Tetragonal MgB2SiN4 from first principles

This crystal was built from MgGa2SiN4 (I-42m) by replacing Ga by B.

Method
Our DFT code relaxed the cell in r2SCAN, with our DFT code's soft PAW datasets, plane waves to 500 eV, Gaussian smearing of 0.02 eV. That geometry also served for the hybrid HSE06 (our DFT code). A copy was also relaxed with PBEsol (our DFT code).

Computing times, on virtual CPUs of a shared AMD EPYC server
Method | k-points | One run
r2SCAN (our DFT code) | 8×8×8 | 22 s on 1 CPU
PBEsol (our DFT code) | 8×8×8 | 15 s on 1 CPU
r2SCAN+D3(BJ)-ATM (our DFT code) | 8×8×8 | 14 s on 1 CPU
HISS (our DFT code) | 5×5×5 | 39 s on 1 CPU
HSE06 (our DFT code) | 5×5×5 | 36 s on 1 CPU
RPA@r2SCAN (VASP) | n/a | not given
One run is the wall time to compute the 8-atom cell from scratch, at fixed geometry with those k-points, plus any analysis of its bands, orbitals and charges, which differs between methods. The RPA's time for a cell covers about twenty starts of its program, on the primitive cell and several k-meshes, which count as one run.

Structure
data_MgB2SiN4
_symmetry_space_group_name_H-M 'I-42m'
_symmetry_Int_Tables_number 121
_cell_length_a 4.001
_cell_length_b 4.001
_cell_length_c 8.05
_cell_angle_alpha 90
_cell_angle_beta 90
_cell_angle_gamma 90
loop_
_atom_site_label
_atom_site_fract_x
_atom_site_fract_y
_atom_site_fract_z
N1 0.2715 0.2715 0.1445
Mg1 0 0 0
Si1 0 0 0.5
B1 0 0.5 0.25

Mg has 4 N at 1.93 Å; Si has 4 N at 1.74 Å; B has 4 N at 1.65 Å.

Stability
At 0 K, r2SCAN finds no imaginary vibration at the zone centre. The RPA's numerical error is about 5 meV per atom in a crystal with a clear gap and 15 in one without, or at times three times that, so it doesn't resolve smaller differences. In RPA@r2SCAN (VASP), at the r2SCAN geometry, this crystal's formation energy from the elements is −0.856 eV/atom.

Properties
Property | r2SCAN | HSE06 | PBEsol
Band gap (eV) | 3.48 | 4.29 | 2.81
Formation energy (eV/atom) | −0.896 | n/a | −0.880
Volume per atom (Å³) | 8.05 | n/a | 8.05
Mean static permittivity | 11.2 | n/a | 11.0
Bulk modulus (GPa) | n/a | n/a | 262
Harmonic-mean electron mass (m_e) | 0.426 | n/a | 0.451

In r2SCAN the gap is nearly direct; the valence edge is mainly N p; the conduction edge is mainly B p and N s. The cohesive energies that follow leave out zero-point motion and spin-orbit coupling. Auxiliary-field quantum Monte Carlo (AFQMC, in our DFT code with VASP) gives a cohesive energy of 5.61 ± 0.05 eV/atom at the r2SCAN geometry, while PBEsol gives 6.09, r2SCAN gives 5.61, Hartree-Fock gives 3.56 and the RPA on Hartree-Fock's orbitals gives 5.25.